Relaxed structures: Hf2Zr5C3N4

Hydrostatic pressure was applied to Hf2Zr5C3N4. The atoms and the lattice relaxed at each pressure.

Hf2Zr5C3N4 (R3m), relaxed in PBEsol (VASP):
{"group": "R3m", "cell": {"a": 3.246, "c": 55.624}, "sites": [["C", "3a", 0, 0, 0.2861], ["C", "3a", 0, 0, 0.4293], ["C", "3a", 0, 0, 0.7127], ["Hf", "3a", 0, 0, 0.3571], ["Hf", "3a", 0, 0, 0.6422], ["N", "3a", 0, 0, 0.144], ["N", "3a", 0, 0, 0.5708], ["N", "3a", 0, 0, 0.8574], ["N", "3a", 0, 0, 0.9996], ["Zr", "3a", 0, 0, 0.0713], ["Zr", "3a", 0, 0, 0.2141], ["Zr", "3a", 0, 0, 0.5008], ["Zr", "3a", 0, 0, 0.7858], ["Zr", "3a", 0, 0, 0.9287]]}

Hf2Zr5C3N4 (R3m), at 4 GPa, relaxed in r2SCAN (VASP):
{"group": "R3m", "cell": {"a": 3.252, "c": 55.773}, "sites": [["C", "3a", 0, 0, 0.2875], ["C", "3a", 0, 0, 0.5707], ["C", "3a", 0, 0, 0.7137], ["Hf", "3a", 0, 0, 0.3578], ["Hf", "3a", 0, 0, 0.6428], ["N", "3a", 0, 0, 0.0005], ["N", "3a", 0, 0, 0.1425], ["N", "3a", 0, 0, 0.4292], ["N", "3a", 0, 0, 0.856], ["Zr", "3a", 0, 0, 0.0712], ["Zr", "3a", 0, 0, 0.2144], ["Zr", "3a", 0, 0, 0.4991], ["Zr", "3a", 0, 0, 0.7859], ["Zr", "3a", 0, 0, 0.9288]]}

Hf2Zr5C3N4 (R3m), at 4 GPa, relaxed in PBEsol (VASP):
{"group": "R3m", "cell": {"a": 3.23, "c": 55.341}, "sites": [["C", "3a", 0, 0, 0.2861], ["C", "3a", 0, 0, 0.4293], ["C", "3a", 0, 0, 0.7127], ["Hf", "3a", 0, 0, 0.3571], ["Hf", "3a", 0, 0, 0.6423], ["N", "3a", 0, 0, 0.144], ["N", "3a", 0, 0, 0.5708], ["N", "3a", 0, 0, 0.8574], ["N", "3a", 0, 0, 0.9996], ["Zr", "3a", 0, 0, 0.0713], ["Zr", "3a", 0, 0, 0.2141], ["Zr", "3a", 0, 0, 0.5008], ["Zr", "3a", 0, 0, 0.7858], ["Zr", "3a", 0, 0, 0.9286]]}

Hf2Zr5C3N4 (R3m), at 8 GPa, relaxed in r2SCAN (VASP):
{"group": "R3m", "cell": {"a": 3.237, "c": 55.501}, "sites": [["C", "3a", 0, 0, 0.2875], ["C", "3a", 0, 0, 0.5707], ["C", "3a", 0, 0, 0.7137], ["Hf", "3a", 0, 0, 0.3578], ["Hf", "3a", 0, 0, 0.6429], ["N", "3a", 0, 0, 0.0004], ["N", "3a", 0, 0, 0.1425], ["N", "3a", 0, 0, 0.4292], ["N", "3a", 0, 0, 0.856], ["Zr", "3a", 0, 0, 0.0712], ["Zr", "3a", 0, 0, 0.2143], ["Zr", "3a", 0, 0, 0.4992], ["Zr", "3a", 0, 0, 0.7858], ["Zr", "3a", 0, 0, 0.9288]]}

Hf2Zr5C3N4 (R3m), at 8 GPa, relaxed in PBEsol (VASP):
{"group": "R3m", "cell": {"a": 3.215, "c": 55.076}, "sites": [["C", "3a", 0, 0, 0.2872], ["C", "3a", 0, 0, 0.5707], ["C", "3a", 0, 0, 0.7139], ["Hf", "3a", 0, 0, 0.3577], ["Hf", "3a", 0, 0, 0.643], ["N", "3a", 0, 0, 0.0004], ["N", "3a", 0, 0, 0.1426], ["N", "3a", 0, 0, 0.4291], ["N", "3a", 0, 0, 0.8561], ["Zr", "3a", 0, 0, 0.0714], ["Zr", "3a", 0, 0, 0.2141], ["Zr", "3a", 0, 0, 0.4992], ["Zr", "3a", 0, 0, 0.7858], ["Zr", "3a", 0, 0, 0.9287]]}

Hf2Zr5C3N4 (R3m), at 12 GPa, relaxed in r2SCAN (VASP):
{"group": "R3m", "cell": {"a": 3.222, "c": 55.244}, "sites": [["C", "3a", 0, 0, 0.2874], ["C", "3a", 0, 0, 0.5707], ["C", "3a", 0, 0, 0.7137], ["Hf", "3a", 0, 0, 0.3578], ["Hf", "3a", 0, 0, 0.6429], ["N", "3a", 0, 0, 0.0004], ["N", "3a", 0, 0, 0.1425], ["N", "3a", 0, 0, 0.4292], ["N", "3a", 0, 0, 0.856], ["Zr", "3a", 0, 0, 0.0712], ["Zr", "3a", 0, 0, 0.2143], ["Zr", "3a", 0, 0, 0.4992], ["Zr", "3a", 0, 0, 0.7858], ["Zr", "3a", 0, 0, 0.9288]]}

Hf2Zr5C3N4 (R3m), at 12 GPa, relaxed in PBEsol (VASP):
{"group": "R3m", "cell": {"a": 3.201, "c": 54.827}, "sites": [["C", "3a", 0, 0, 0.2872], ["C", "3a", 0, 0, 0.5707], ["C", "3a", 0, 0, 0.7139], ["Hf", "3a", 0, 0, 0.3577], ["Hf", "3a", 0, 0, 0.643], ["N", "3a", 0, 0, 0.0004], ["N", "3a", 0, 0, 0.1426], ["N", "3a", 0, 0, 0.4291], ["N", "3a", 0, 0, 0.8561], ["Zr", "3a", 0, 0, 0.0714], ["Zr", "3a", 0, 0, 0.2141], ["Zr", "3a", 0, 0, 0.4992], ["Zr", "3a", 0, 0, 0.7858], ["Zr", "3a", 0, 0, 0.9287]]}
